Relaxed structures: Pd2Ni

Films of Pd2Ni were cut with (001), (010) or (110) faces. Each has the bulk's composition, and bare surfaces. Indices refer to the conventional cell of the ordered crystal (Immm). On the cubic axes of the simpler crystal in which Ni and Pd aren't told apart, (001) is of the type {110}, (010) is of the type {100} and (110) is of the type {111}. The in-plane lattice was held at the bulk's, and all atoms relaxed.

Pd2Ni (Immm), spin-polarized, relaxed in PBEsol:
{"group": "Immm", "cell": {"a": 2.692, "b": 3.667, "c": 8.105}, "sites": [["Ni", "2a", 0, 0, 0], ["Pd", "4i", 0, 0, 0.3381]]}

The (001) surface of Pd2Ni (Immm), 12.2 Å film, spin-polarized, relaxed in r2SCAN:
9
Lattice="3.6277 0 0 0 2.7296 0 0 0 23.7363" pbc="T T F"
Pd 0 0 6.425
Ni 1.814 1.365 7.717
Pd 0 0 9.055
Pd 1.814 1.365 10.542
Ni 0 0 11.868
Pd 1.814 1.365 13.194
Pd 0 0 14.681
Ni 1.814 1.365 16.019
Pd 0 0 17.311

The (001) surface of Pd2Ni (Immm), 12.2 Å film, spin-polarized, relaxed in PBEsol:
9
Lattice="3.6672 0 0 0 2.692 0 0 0 23.7363" pbc="T T F"
Pd 0 0 6.533
Ni 1.834 1.346 7.813
Pd 0 0 9.125
Pd 1.834 1.346 10.56
Ni 0 0 11.868
Pd 1.834 1.346 13.176
Pd 0 0 14.612
Ni 1.834 1.346 15.924
Pd 0 0 17.203

The (010) surface of Pd2Ni (Immm), 9.2 Å film, spin-polarized, relaxed in r2SCAN:
15
Lattice="8.2864 0 0 0 2.7296 0 0 0 20.3223" pbc="T T F"
Pd 1.349 1.365 6.532
Pd 6.937 1.365 6.532
Ni 4.143 1.365 6.67
Ni 0 0 8.306
Pd 2.793 0 8.365
Pd 5.493 0 8.365
Pd 1.3 1.365 10.161
Ni 4.143 1.365 10.161
Pd 6.987 1.365 10.161
Ni 0 0 12.016
Pd 2.793 0 11.957
Pd 5.493 0 11.957
Ni 4.143 1.365 13.652
Pd 1.349 1.365 13.79
Pd 6.937 1.365 13.79

The (010) surface of Pd2Ni (Immm), 9.2 Å film, spin-polarized, relaxed in PBEsol:
15
Lattice="8.1055 0 0 0 2.692 0 0 0 20.3223" pbc="T T F"
Pd 1.339 1.346 6.486
Pd 6.766 1.346 6.486
Ni 4.053 1.346 6.655
Ni 0 0 8.278
Pd 2.721 0 8.341
Pd 5.384 0 8.341
Pd 1.291 1.346 10.161
Ni 4.053 1.346 10.161
Pd 6.814 1.346 10.161
Ni 0 0 12.044
Pd 2.721 0 11.981
Pd 5.384 0 11.981
Ni 4.053 1.346 13.668
Pd 1.339 1.346 13.836
Pd 6.766 1.346 13.836

The (110) surface of Pd2Ni (Immm), 10.8 Å film, spin-polarized, relaxed in r2SCAN:
15
Lattice="4.5397 0 0 -2.2699 4.1432 0 0 0 21.6797" pbc="T T F"
Pd 3.757 1.328 6.47
Pd 1.488 2.815 6.47
Ni 1.53 0 6.557
Ni 3.152 0 8.621
Pd 0.871 1.336 8.68
Pd -1.399 2.807 8.68
Ni 0.244 0 10.84
Pd 2.514 1.314 10.84
Pd 0.244 2.829 10.84
Pd -0.382 1.336 13
Pd 1.888 2.807 13
Ni 1.876 0 13.059
Ni 3.498 0 15.123
Pd 1.271 1.328 15.21
Pd -0.999 2.815 15.21

The (110) surface of Pd2Ni (Immm), 10.8 Å film, spin-polarized, relaxed in PBEsol:
15
Lattice="4.5492 0 0 -2.2746 4.0527 0 0 0 21.6797" pbc="T T F"
Pd -0.652 1.323 6.484
Pd 1.622 2.73 6.484
Ni 1.669 0 6.631
Ni 3.208 0 8.661
Pd 0.922 1.32 8.683
Pd -1.353 2.733 8.683
Ni 0.245 0 10.84
Pd 2.52 1.307 10.84
Pd 0.245 2.746 10.84
Ni 1.831 0 13.019
Pd -0.432 1.32 12.997
Pd 1.843 2.733 12.997
Ni 3.37 0 15.049
Pd 1.142 1.323 15.196
Pd -1.132 2.73 15.196
